Relaxed structures: Ta3WMo2

One point defect at a time was put into Ta3WMo2: Ta-on-Mo antisite (8-fold site); W-on-Ta antisite (next to 4 Mo, 6 Ta and 4 W); Ta vacancy (next to 4 Mo, 8 Ta and 2 W). The perfect cell has 24 atoms. Its lattice was held, and the atoms relaxed.

A neutral Ta-on-Mo antisite (8-fold site) in Ta3WMo2 (Amm2), 24-atom cell, relaxed in r2SCAN:
24
Lattice="3.2042 -2.3195 6.7542 -3.2042 2.3195 6.7542 -6.4084 -4.639 0" pbc="T T T"
Ta -4.776 -4.636 2.222
Ta -1.633 -0.003 2.222
Ta -3.204 -2.32 2.298
Mo -3.205 -4.637 4.499
Mo -4.796 -2.304 4.54
Mo -1.612 -2.335 4.54
Mo -3.204 -0.002 4.499
Ta 0 0 4.487
Ta -4.779 -4.636 6.735
Ta -1.595 -4.636 6.707
W -6.406 -2.331 6.701
W -3.204 -2.32 6.719
W -0.002 -2.308 6.701
Ta -4.813 -0.003 6.707
Ta -1.629 -0.003 6.735
Ta -4.796 -2.317 9.014
Ta -1.612 -2.322 9.014
Ta -3.202 -4.655 9.073
Ta -3.206 0.016 9.073
Ta 0 0 9.059
Mo -4.816 -4.623 11.297
Mo -3.204 -2.32 11.253
Mo -1.593 -0.016 11.297
W 0 0 13.461

A neutral Ta-on-Mo antisite (8-fold site) in Ta3WMo2 (Amm2), 24-atom cell, relaxed in PBEsol:
24
Lattice="3.1868 -2.2981 6.7257 -3.1868 2.2981 6.7257 -6.3737 -4.5962 0" pbc="T T T"
Ta -4.754 -4.594 2.218
Ta -1.619 -0.002 2.218
Ta -3.187 -2.298 2.286
Mo -3.185 -4.594 4.482
Mo -4.771 -2.282 4.519
Mo -1.602 -2.314 4.519
Mo -3.188 -0.002 4.482
Ta 0 0 4.473
Ta -4.756 -4.593 6.706
Ta -1.587 -4.593 6.68
W -6.371 -2.306 6.676
W -3.187 -2.298 6.689
W -0.002 -2.29 6.676
Ta -4.786 -0.003 6.68
Ta -1.617 -0.003 6.706
Ta -3.185 -4.608 9.028
Ta -4.772 -2.295 8.977
Ta -1.601 -2.301 8.977
Ta -3.189 0.011 9.028
Ta 0 0 9.018
Mo -4.789 -4.58 11.246
Mo -3.187 -2.298 11.208
Mo -1.585 -0.016 11.246
W 0 0 13.406

A neutral W-on-Ta antisite (next to 4 Mo, 6 Ta and 4 W) in Ta3WMo2 (Amm2), 24-atom cell, relaxed in r2SCAN (doubtful: the result may have an error that comes from the set-up or the analysis):
24
Lattice="3.2042 -2.3195 6.7542 -3.2042 2.3195 6.7542 -6.4084 -4.639 0" pbc="T T T"
Ta -4.806 -4.639 2.258
Ta -3.208 -2.323 2.303
Ta -1.606 -0.003 2.262
Mo -6.395 -4.637 4.516
Mo -3.218 -4.641 4.516
Mo -4.808 -2.323 4.539
Mo -1.602 -2.32 4.541
Mo -3.201 0.003 4.501
W -4.806 -4.639 6.716
Ta -1.602 -4.64 6.705
W -6.398 -2.339 6.711
W -3.214 -2.339 6.712
W 0.01 -2.3 6.712
Ta -4.806 0 6.705
Ta -1.603 0.001 6.705
Ta -6.392 -4.635 9.033
Ta -3.221 -4.643 9.033
Ta -4.802 -2.316 9.016
Ta -1.602 -2.32 9.009
Ta -3.2 0.004 9.057
Mo -4.806 -4.639 11.291
Mo -3.207 -2.322 11.255
Mo -1.601 0.004 11.293
W -6.419 -4.62 13.465

A neutral W-on-Ta antisite (next to 4 Mo, 6 Ta and 4 W) in Ta3WMo2 (Amm2), 24-atom cell, relaxed in PBEsol (doubtful: the result may have an error that comes from the set-up or the analysis):
24
Lattice="3.1868 -2.2981 6.7257 -3.1868 2.2981 6.7257 -6.3737 -4.5962 0" pbc="T T T"
Ta -4.78 -4.596 2.25
Ta -3.19 -2.301 2.289
Ta -1.596 -0.002 2.253
Mo -6.362 -4.594 4.496
Mo -3.199 -4.598 4.496
Mo -4.781 -2.302 4.517
Mo -1.593 -2.298 4.518
Mo -3.184 0.003 4.483
W -4.78 -4.596 6.688
Ta -1.594 -4.598 6.679
W -6.364 -2.316 6.685
W -3.195 -2.316 6.685
W 0.008 -2.28 6.685
Ta -4.78 0 6.679
Ta -1.593 0.001 6.679
Ta -6.359 -4.593 8.994
Ta -3.201 -4.599 8.994
Ta -4.777 -2.296 8.979
Ta -1.593 -2.298 8.974
Ta -3.183 0.003 9.015
Mo -4.78 -4.596 11.24
Mo -3.189 -2.301 11.209
Mo -1.592 0.004 11.243
W -6.383 -4.579 13.41

A neutral Ta vacancy (next to 4 Mo, 8 Ta and 2 W) in Ta3WMo2 (Amm2), 24-atom cell, relaxed in r2SCAN (doubtful: the result may have an error that comes from the set-up or the analysis):
23
Lattice="3.2042 -2.3195 6.7542 -3.2042 2.3195 6.7542 -6.4084 -4.639 0" pbc="T T T"
Ta -4.769 -4.718 2.255
Ta -3.204 -2.32 2.307
Ta -1.639 0.079 2.255
Mo -3.215 -4.659 4.513
Mo -4.804 -2.324 4.527
Mo -1.604 -2.315 4.527
Mo -3.193 0.02 4.513
Mo 0 0 4.499
Ta -1.614 -4.639 6.702
W -6.42 -2.295 6.678
W -3.204 -2.32 6.719
W 0.012 -2.344 6.678
Ta -4.794 -0.001 6.702
Ta -4.861 -4.641 6.766
Ta -1.547 0.002 6.766
Ta -4.855 -2.4 9.003
Ta -1.553 -2.239 9.003
Ta -3.15 -4.635 9.069
Ta -3.259 -0.004 9.069
Mo -3.204 -2.32 11.232
Mo -4.842 -4.65 11.271
Mo -1.566 0.011 11.271
W 0 0 13.474

A neutral Ta vacancy (next to 4 Mo, 8 Ta and 2 W) in Ta3WMo2 (Amm2), 24-atom cell, relaxed in PBEsol (doubtful: the result may have an error that comes from the set-up or the analysis):
23
Lattice="3.1868 -2.2981 6.7257 -3.1868 2.2981 6.7257 -6.3737 -4.5962 0" pbc="T T T"
Ta -4.747 -4.671 2.248
Ta -1.626 0.075 2.248
Ta -3.187 -2.298 2.294
Mo -3.198 -4.616 4.493
Mo -4.778 -2.303 4.504
Mo -1.595 -2.294 4.504
Mo -3.176 0.02 4.493
Mo 0 0 4.483
Ta -4.83 -4.598 6.734
Ta -1.606 -4.595 6.678
W -6.385 -2.274 6.655
W -3.187 -2.298 6.692
W 0.011 -2.322 6.655
Ta -4.768 -0.001 6.678
Ta -1.543 0.002 6.734
Ta -3.143 -4.593 9.025
Ta -4.825 -2.374 8.968
Ta -1.548 -2.222 8.968
Ta -3.23 -0.003 9.025
Mo -4.812 -4.606 11.222
Mo -3.187 -2.298 11.189
Mo -1.562 0.01 11.222
W 0 0 13.418
